Relaxed structures: CsVCl6

The crystal structure of CsVCl6 was changed from R-3m to C2/m or F-43m. The composition was held, and the atoms and the lattice relaxed within each structure's symmetry.

CsVCl6 (R-3m), unstable to distortion according to a learned potential, relaxed in PBEsol (VASP):
{"group": "R-3m", "cell": {"a": 6.654, "c": 18.02}, "sites": [["Cl", "18h", 0.0138, 0.5069, 0.0948], ["Cs", "3a", 0, 0, 0], ["V", "3b", 0, 0, 0.5]]}

CsVCl6 (R-3m), unstable to distortion according to a learned potential, relaxed in r2SCAN (our DFT code):
{"group": "R-3m", "cell": {"a": 6.765, "c": 18.321}, "sites": [["Cl", "18h", 0.0173, 0.5086, 0.0956], ["Cs", "3a", 0, 0, 0], ["V", "3b", 0, 0, 0.5]]}

CsVCl6 (R-3m), unstable to distortion according to a learned potential, relaxed in LDA+SOC (our DFT code):
{"group": "R-3m", "cell": {"a": 6.433, "c": 17.408}, "sites": [["Cl", "18h", 0.0051, 0.5025, 0.0929], ["Cs", "3a", 0, 0, 0], ["V", "3b", 0, 0, 0.5]]}

CsVCl6 (R-3m), unstable to distortion according to a learned potential, relaxed in r2SCAN+SOC (our DFT code):
{"group": "R-3m", "cell": {"a": 6.764, "c": 18.323}, "sites": [["Cl", "18h", 0.0173, 0.5086, 0.0956], ["Cs", "3a", 0, 0, 0], ["V", "3b", 0, 0, 0.5]]}

CsVCl6 (R-3m), unstable to distortion according to a learned potential, relaxed in MS-B86bl (VASP):
{"group": "R-3m", "cell": {"a": 7.315, "c": 19.625}, "sites": [["Cl", "18h", 0.0397, 0.5199, 0.0999], ["Cs", "3a", 0, 0, 0], ["V", "3b", 0, 0, 0.5]]}

CsVCl6 (R-3m), unstable to distortion according to a learned potential, relaxed in HISS (our DFT code):
{"group": "R-3m", "cell": {"a": 6.836, "c": 18.547}, "sites": [["Cl", "18h", 0.0248, 0.5124, 0.0973], ["Cs", "3a", 0, 0, 0], ["V", "3b", 0, 0, 0.5]]}

CsVCl6 (C2/m), relaxed in HSE06 (our DFT code):
{"group": "C2/m", "cell": {"a": 10.858, "b": 7.388, "c": 8.173, "beta": 125.01}, "sites": [["Cl", "4i", 0.1808, 0.5, 0.4497], ["Cl", "8j", 0.1245, 0.2835, 0.7356], ["Cs", "2a", 0, 0, 0], ["V", "2d", 0, 0.5, 0.5]]}

CsVCl6 (C2/m), relaxed in r2SCAN (our DFT code):
{"group": "C2/m", "cell": {"a": 10.631, "b": 6.964, "c": 8.226, "beta": 125.36}, "sites": [["Cl", "4i", 0.1898, 0.5, 0.4563], ["Cl", "8j", 0.1264, 0.2684, 0.7372], ["Cs", "2a", 0, 0, 0], ["V", "2d", 0, 0.5, 0.5]]}

CsVCl6 (C2/m), relaxed in LDA+SOC (our DFT code) (doubtful: it relaxed to a cell whose proportions differ from the given one's by over 8%):
{"group": "C2/m", "cell": {"a": 10.011, "b": 6.525, "c": 7.945, "beta": 125.48}, "sites": [["Cl", "4i", 0.2027, 0.5, 0.4615], ["Cl", "8j", 0.1309, 0.2557, 0.7426], ["Cs", "2a", 0, 0, 0], ["V", "2d", 0, 0.5, 0.5]]}

CsVCl6 (C2/m), relaxed in r2SCAN+SOC (our DFT code):
{"group": "C2/m", "cell": {"a": 10.651, "b": 6.957, "c": 8.22, "beta": 125.4}, "sites": [["Cl", "4i", 0.1889, 0.5, 0.455], ["Cl", "8j", 0.1269, 0.2682, 0.7373], ["Cs", "2a", 0, 0, 0], ["V", "2d", 0, 0.5, 0.5]]}

CsVCl6 (C2/m), relaxed in MS-B86bl (VASP) (doubtful: it relaxed to a cell whose proportions differ from the given one's by over 8%):
{"group": "C2/m", "cell": {"a": 11.285, "b": 8.303, "c": 8.575, "beta": 125.94}, "sites": [["Cl", "4i", 0.1807, 0.5, 0.46], ["Cl", "8j", 0.1206, 0.3053, 0.731], ["Cs", "2a", 0, 0, 0], ["V", "2d", 0, 0.5, 0.5]]}

CsVCl6 (C2/m), relaxed in HISS (our DFT code):
{"group": "C2/m", "cell": {"a": 10.76, "b": 7.309, "c": 8.121, "beta": 125.23}, "sites": [["Cl", "4i", 0.1818, 0.5, 0.4508], ["Cl", "8j", 0.1254, 0.2824, 0.7366], ["Cs", "2a", 0, 0, 0], ["V", "2d", 0, 0.5, 0.5]]}

CsVCl6 (F-43m), relaxed in HSE06 (our DFT code):
{"group": "F-43m", "cell": {"a": 10.437}, "sites": [["Cl", "24g", 0.0345, 0.25, 0.25], ["Cs", "4a", 0, 0, 0], ["V", "4c", 0.25, 0.25, 0.25]]}

CsVCl6 (F-43m), relaxed in PBEsol (VASP):
{"group": "F-43m", "cell": {"a": 10.021}, "sites": [["Cl", "24g", 0.025, 0.25, 0.25], ["Cs", "4a", 0, 0, 0], ["V", "4c", 0.25, 0.25, 0.25]]}

CsVCl6 (F-43m), relaxed in LDA+SOC (our DFT code):
{"group": "F-43m", "cell": {"a": 9.576}, "sites": [["Cl", "24g", 0.0159, 0.25, 0.25], ["Cs", "4a", 0, 0, 0], ["V", "4c", 0.25, 0.25, 0.25]]}

CsVCl6 (F-43m), relaxed in r2SCAN+SOC (our DFT code):
{"group": "F-43m", "cell": {"a": 10.182}, "sites": [["Cl", "24g", 0.0273, 0.25, 0.25], ["Cs", "4a", 0, 0, 0], ["V", "4c", 0.25, 0.25, 0.25]]}

CsVCl6 (F-43m), relaxed in MS-B86bl (VASP):
{"group": "F-43m", "cell": {"a": 11.103}, "sites": [["Cl", "24g", 0.0449, 0.25, 0.25], ["Cs", "4a", 0, 0, 0], ["V", "4c", 0.25, 0.25, 0.25]]}

CsVCl6 (F-43m), relaxed in HISS (our DFT code):
{"group": "F-43m", "cell": {"a": 10.335}, "sites": [["Cl", "24g", 0.0336, 0.25, 0.25], ["Cs", "4a", 0, 0, 0], ["V", "4c", 0.25, 0.25, 0.25]]}
